Relaxed structures: In8P6AsSb

One point defect at a time was put into In8P6AsSb: In vacancy (next to 4 P); In vacancy (next to 1 As, 2 P and 1 Sb); Sb-on-In antisite (next to 1 As, 2 P and 1 Sb). The perfect cell has 32 atoms. Its lattice was held, and the atoms relaxed.

In8P6AsSb (Amm2), relaxed in r2SCAN:
{"group": "Amm2", "cell": {"a": 8.507, "b": 8.508, "c": 12.014}, "sites": [["As", "2a", 0, 0, 0.6258], ["In", "4c", 0.2382, 0, 0.491], ["In", "4c", 0.2496, 0, 0.0008], ["In", "4d", 0, 0.2466, 0.2499], ["In", "4e", 0.5, 0.2359, 0.2582], ["P", "2a", 0, 0, 0.1247], ["P", "2b", 0.5, 0, 0.1251], ["P", "8f", 0.2463, 0.249, 0.8749], ["Sb", "2b", 0.5, 0, 0.6252]]}

In8P6AsSb (Amm2), relaxed in PBEsol:
{"group": "Amm2", "cell": {"a": 8.462, "b": 8.469, "c": 11.961}, "sites": [["As", "2a", 0, 0, 0.626], ["In", "4c", 0.2381, 0, 0.4906], ["In", "4c", 0.2496, 0, 0.0009], ["In", "4d", 0, 0.2462, 0.25], ["In", "4e", 0.5, 0.2356, 0.2582], ["P", "2a", 0, 0, 0.1247], ["P", "2b", 0.5, 0, 0.125], ["P", "8f", 0.2463, 0.2488, 0.8749], ["Sb", "2b", 0.5, 0, 0.6253]]}

A neutral In vacancy (next to 4 P) in In8P6AsSb (Amm2), 32-atom cell, relaxed in r2SCAN:
31
Lattice="0 8.5078 0 8.5066 -4.2539 -6.007 -8.5066 -4.2539 -6.007" pbc="T T T"
P -2.1 -6.387 -10.489
P 2.111 -6.398 -10.507
P -2.1 -2.121 -10.489
P 2.111 -2.109 -10.507
In 0.007 -6.271 -8.964
In 0.007 -2.237 -8.964
P 4.26 -4.254 -7.506
Sb -4.213 0 -7.532
As -0.04 0 -7.538
Sb 4.236 0 -7.531
P -4.134 -4.254 -7.419
P -0.1 -4.254 -7.422
In -6.321 -4.254 -6.078
In 2.066 -4.254 -6.073
In 6.385 4.254 -6
In -6.462 0 -5.886
In 1.993 0 -5.883
In 6.485 0 -5.891
In -2.014 0 -5.774
P -2.093 -2.237 -4.596
P -2.093 2.237 -4.596
P 2.079 -2.148 -4.499
P 2.079 2.148 -4.499
In -4.181 -1.982 -3.159
In -4.181 1.982 -3.159
In 4.233 -1.911 -3.072
In 4.233 1.911 -3.072
In -0.07 -2.07 -3.041
In -0.07 2.07 -3.041
P -0.002 0 -1.488
As 0.01 4.254 -1.534

A neutral In vacancy (next to 4 P) in In8P6AsSb (Amm2), 32-atom cell, relaxed in PBEsol:
31
Lattice="0 8.4687 0 8.4618 -4.2344 -5.9804 -8.4618 -4.2344 -5.9804" pbc="T T T"
P 2.096 -6.376 -10.457
P 2.096 -2.093 -10.457
P -2.088 -6.359 -10.435
P -2.088 -2.11 -10.435
In 0.009 -6.217 -8.908
In 0.009 -2.251 -8.908
P 4.238 -4.234 -7.483
Sb -4.172 0 -7.493
As -0.057 0 -7.502
Sb 4.214 0 -7.511
P -4.048 -4.234 -7.33
P -0.172 -4.234 -7.328
In -6.281 -4.234 -6.067
In 2.045 -4.234 -6.066
In 6.35 4.234 -5.975
In -6.425 0 -5.855
In 1.978 0 -5.854
In 6.453 0 -5.863
In -1.998 0 -5.689
P -2.084 -2.294 -4.628
P -2.084 2.294 -4.628
P 2.076 -2.145 -4.477
P 2.076 2.145 -4.477
In -4.143 -1.967 -3.164
In -4.143 1.967 -3.164
In -0.086 -2.055 -3.05
In -0.086 2.055 -3.05
In 4.211 -1.879 -3.047
In 4.211 1.879 -3.047
P -0.005 0 -1.492
As 0.011 4.234 -1.543

A neutral In vacancy (next to 1 As, 2 P and 1 Sb) in In8P6AsSb (Amm2), 32-atom cell, spin-polarized, relaxed in r2SCAN:
31
Lattice="0 8.5078 0 8.5066 -4.2539 -6.007 -8.5066 -4.2539 -6.007" pbc="T T T"
P 2.048 -6.429 -10.486
P 2.048 -2.079 -10.486
In -0.096 -6.335 -9.046
In -0.096 -2.173 -9.046
In 4.066 -1.974 -8.811
In 4.066 1.974 -8.811
P -4.32 -4.254 -7.553
Sb -4.282 0 -7.614
P -0.074 -4.254 -7.509
P 4.163 -4.254 -7.53
As -0.127 0 -7.536
In 2.368 0 -6.551
Sb 6.156 0 -6.276
In -6.456 -4.254 -6.053
In 6.31 -4.254 -6.11
In -2.202 -4.254 -6.013
In 2.079 4.254 -6
In -6.444 0 -5.835
In -2.16 0 -5.779
P 2.066 -2.001 -4.72
P 2.066 2.001 -4.72
P 6.348 -2.037 -4.638
P 6.348 2.037 -4.638
P -2.274 -2.198 -4.399
P -2.274 2.198 -4.399
In 4.146 -1.967 -3.209
In 4.146 1.967 -3.209
In -0.021 -2.068 -3.129
In -0.021 2.068 -3.129
P -0.049 0 -1.566
As 0.02 4.254 -1.531

A neutral In vacancy (next to 1 As, 2 P and 1 Sb) in In8P6AsSb (Amm2), 32-atom cell, spin-polarized, relaxed in PBEsol:
31
Lattice="0 8.4687 0 8.4618 -4.2344 -5.9804 -8.4618 -4.2344 -5.9804" pbc="T T T"
P 2.051 -6.407 -10.427
P 2.051 -2.062 -10.427
In -0.1 -6.3 -9.016
In -0.1 -2.168 -9.016
In 4.061 -1.951 -8.754
In 4.061 1.951 -8.754
Sb -4.263 0 -7.583
P -4.297 -4.234 -7.519
P -0.07 -4.234 -7.477
P 4.144 -4.234 -7.499
As -0.134 0 -7.509
In 2.36 0 -6.518
Sb 6.074 0 -6.289
In 6.274 -4.234 -6.074
In -6.422 -4.234 -6.024
In -2.188 -4.234 -5.99
In 2.072 4.234 -5.974
In -6.408 0 -5.793
In -2.152 0 -5.741
P 2.054 -1.987 -4.705
P 2.054 1.987 -4.705
P 6.307 -2.024 -4.629
P 6.307 2.024 -4.629
P -2.262 -2.193 -4.376
P -2.262 2.193 -4.376
In 4.128 -1.954 -3.2
In 4.128 1.954 -3.2
In -0.017 -2.059 -3.112
In -0.017 2.059 -3.112
P -0.051 0 -1.557
As 0.018 4.234 -1.522

A neutral Sb-on-In antisite (next to 1 As, 2 P and 1 Sb) in In8P6AsSb (Amm2), 32-atom cell, relaxed in r2SCAN:
32
Lattice="0 8.5078 0 8.5066 -4.2539 -6.007 -8.5066 -4.2539 -6.007" pbc="T T T"
P 2.062 -6.423 -10.476
P 2.062 -2.085 -10.476
P -2.206 -6.561 -10.435
P -2.206 -1.947 -10.435
In -0.061 -2.113 -9.007
In -0.061 2.113 -9.007
P -0.053 -4.254 -7.554
P 4.2 -4.254 -7.55
P -4.303 -4.254 -7.527
As 0.097 0 -7.479
Sb -4.256 0 -7.422
Sb 4.502 0 -7.423
In -2.158 -4.254 -6.053
In 2.071 -4.254 -6.06
In 6.314 -4.254 -6.075
In -6.425 -4.254 -6.029
In -1.968 0 -5.907
In 2.177 0 -5.919
In -6.487 0 -5.838
Sb 6.77 0 -5.694
P 2.095 -2.136 -4.557
P 2.095 2.136 -4.557
P -2.11 -2.142 -4.533
P -2.11 2.142 -4.533
In 0.002 -2.067 -3.076
In 4.166 -2.056 -3.06
In -4.242 -2.022 -3.104
In -4.242 2.022 -3.104
In 0.002 2.067 -3.076
In 4.166 2.056 -3.06
As 0.143 4.254 -1.673
P -0.037 0 -1.524

A neutral Sb-on-In antisite (next to 1 As, 2 P and 1 Sb) in In8P6AsSb (Amm2), 32-atom cell, relaxed in PBEsol:
32
Lattice="0 8.4687 0 8.4618 -4.2344 -5.9804 -8.4618 -4.2344 -5.9804" pbc="T T T"
P -2.191 -6.533 -10.39
P 2.051 -6.398 -10.429
P 2.051 -2.071 -10.429
P -2.191 -1.936 -10.39
In -0.059 -2.106 -8.968
In -0.059 2.106 -8.968
P -4.28 -4.234 -7.495
P -0.054 -4.234 -7.522
P 4.174 -4.234 -7.516
Sb -4.228 0 -7.39
As 0.101 0 -7.449
Sb 4.476 0 -7.399
In 6.282 -4.234 -6.057
In -6.389 -4.234 -6.005
In -2.148 -4.234 -6.027
In 2.058 -4.234 -6.033
In -1.95 0 -5.876
In 2.172 0 -5.891
In -6.445 0 -5.8
Sb 6.726 0 -5.669
P -2.101 -2.136 -4.513
P 2.081 -2.129 -4.537
P -2.101 2.136 -4.513
P 2.081 2.129 -4.537
In -0.002 -2.057 -3.06
In -4.223 -2.012 -3.091
In -4.223 2.012 -3.091
In -0.002 2.057 -3.06
In 4.142 -2.044 -3.049
In 4.142 2.044 -3.049
As 0.144 4.234 -1.653
P -0.035 0 -1.518
